Relaxed structures: Rb2NaInF6

In Rb2NaInF6, every Rb atom was replaced by K, Cs or Tl. Each began in the structure of Rb2NaInF6, and the atoms and the lattice relaxed within its symmetry.

Rb2NaInF6 (I4/m), relaxed in LDA (SIESTA):
{"group": "I4/m", "cell": {"a": 5.95, "c": 8.481}, "sites": [["F", "4e", 0, 0, 0.2564], ["F", "8h", 0.2163, 0.7288, 0.5], ["In", "2b", 0, 0, 0.5], ["Na", "2a", 0, 0, 0], ["Rb", "4d", 0, 0.5, 0.25]]}

K2NaInF6 (I4/m), relaxed in PBEsol (our DFT code):
{"group": "I4/m", "cell": {"a": 5.992, "c": 8.686}, "sites": [["F", "4e", 0, 0, 0.2602], ["F", "8h", 0.1812, 0.2959, 0.5], ["In", "2b", 0, 0, 0.5], ["K", "4d", 0, 0.5, 0.25], ["Na", "2a", 0, 0, 0]]}

K2NaInF6 (I4/m), relaxed in r2SCAN (our DFT code):
{"group": "I4/m", "cell": {"a": 5.969, "c": 8.652}, "sites": [["F", "4e", 0, 0, 0.2598], ["F", "8h", 0.1869, 0.7073, 0.5], ["In", "2b", 0, 0, 0.5], ["K", "4d", 0, 0.5, 0.25], ["Na", "2a", 0, 0, 0]]}

K2NaInF6 (I4/m), relaxed in HSE06 (our DFT code):
{"group": "I4/m", "cell": {"a": 6.038, "c": 8.717}, "sites": [["F", "4e", 0, 0, 0.2616], ["F", "8h", 0.1843, 0.7099, 0.5], ["In", "2b", 0, 0, 0.5], ["K", "4d", 0, 0.5, 0.25], ["Na", "2a", 0, 0, 0]]}

K2NaInF6 (I4/m), relaxed in revPBE0 (our DFT code):
{"group": "I4/m", "cell": {"a": 6.143, "c": 8.827}, "sites": [["F", "4e", 0, 0, 0.2633], ["F", "8h", 0.1851, 0.7149, 0.5], ["In", "2b", 0, 0, 0.5], ["K", "4d", 0, 0.5, 0.25], ["Na", "2a", 0, 0, 0]]}

Cs2NaInF6 (started in Fm-3m), relaxed in revPBE0 (our DFT code):
{"group": "I4/mmm", "cell": {"a": 6.452, "c": 9.122}, "sites": [["Cs", "4d", 0, 0.5, 0.25], ["F", "4e", 0, 0, 0.2693], ["F", "8h", 0.2306, 0.2306, 0.5], ["In", "2b", 0, 0, 0.5], ["Na", "2a", 0, 0, 0]]}

Tl2NaInF6 (I4/m), relaxed in r2SCAN (our DFT code):
{"group": "I4/m", "cell": {"a": 6.108, "c": 8.676}, "sites": [["F", "4e", 0, 0, 0.2603], ["F", "8h", 0.2192, 0.7396, 0.5], ["In", "2b", 0, 0, 0.5], ["Na", "2a", 0, 0, 0], ["Tl", "4d", 0, 0.5, 0.25]]}

Tl2NaInF6 (I4/m), relaxed in HSE06 (our DFT code):
{"group": "I4/m", "cell": {"a": 6.193, "c": 8.797}, "sites": [["F", "4e", 0, 0, 0.2632], ["F", "8h", 0.2159, 0.2577, 0.5], ["In", "2b", 0, 0, 0.5], ["Na", "2a", 0, 0, 0], ["Tl", "4d", 0, 0.5, 0.25]]}

Tl2NaInF6 (I4/m), relaxed in revPBE0 (our DFT code):
{"group": "I4/m", "cell": {"a": 6.286, "c": 8.935}, "sites": [["F", "4e", 0, 0, 0.2656], ["F", "8h", 0.2115, 0.7424, 0.5], ["In", "2b", 0, 0, 0.5], ["Na", "2a", 0, 0, 0], ["Tl", "4d", 0, 0.5, 0.25]]}

Tl2NaInF6 (I4/m), relaxed in LDA (SIESTA):
{"group": "I4/m", "cell": {"a": 5.933, "c": 8.552}, "sites": [["F", "4e", 0, 0, 0.2575], ["F", "8h", 0.2002, 0.7143, 0.5], ["In", "2b", 0, 0, 0.5], ["Na", "2a", 0, 0, 0], ["Tl", "4d", 0, 0.5, 0.25]]}

K2NaInF6 (I4/m), held on the lattice of Rb2NaInF6, relaxed in PBEsol (our DFT code):
{"group": "I4/m", "cell": {"a": 6.136, "c": 8.699}, "sites": [["F", "4e", 0, 0, 0.2605], ["F", "8h", 0.1809, 0.7108, 0.5], ["In", "2b", 0, 0, 0.5], ["K", "4d", 0, 0.5, 0.25], ["Na", "2a", 0, 0, 0]]}

K2NaInF6 (I4/m), held on the lattice of Rb2NaInF6, relaxed in r2SCAN (our DFT code):
{"group": "I4/m", "cell": {"a": 6.123, "c": 8.659}, "sites": [["F", "4e", 0, 0, 0.26], ["F", "8h", 0.1882, 0.7155, 0.5], ["In", "2b", 0, 0, 0.5], ["K", "4d", 0, 0.5, 0.25], ["Na", "2a", 0, 0, 0]]}

K2NaInF6 (I4/m), held on the lattice of Rb2NaInF6, relaxed in HSE06 (our DFT code):
{"group": "I4/m", "cell": {"a": 6.189, "c": 8.751}, "sites": [["F", "4e", 0, 0, 0.2621], ["F", "8h", 0.1831, 0.2836, 0.5], ["In", "2b", 0, 0, 0.5], ["K", "4d", 0, 0.5, 0.25], ["Na", "2a", 0, 0, 0]]}

K2NaInF6 (I4/m), held on the lattice of Rb2NaInF6, relaxed in revPBE0 (our DFT code):
{"group": "I4/m", "cell": {"a": 6.29, "c": 8.893}, "sites": [["F", "4e", 0, 0, 0.2643], ["F", "8h", 0.183, 0.7207, 0.5], ["In", "2b", 0, 0, 0.5], ["K", "4d", 0, 0.5, 0.25], ["Na", "2a", 0, 0, 0]]}
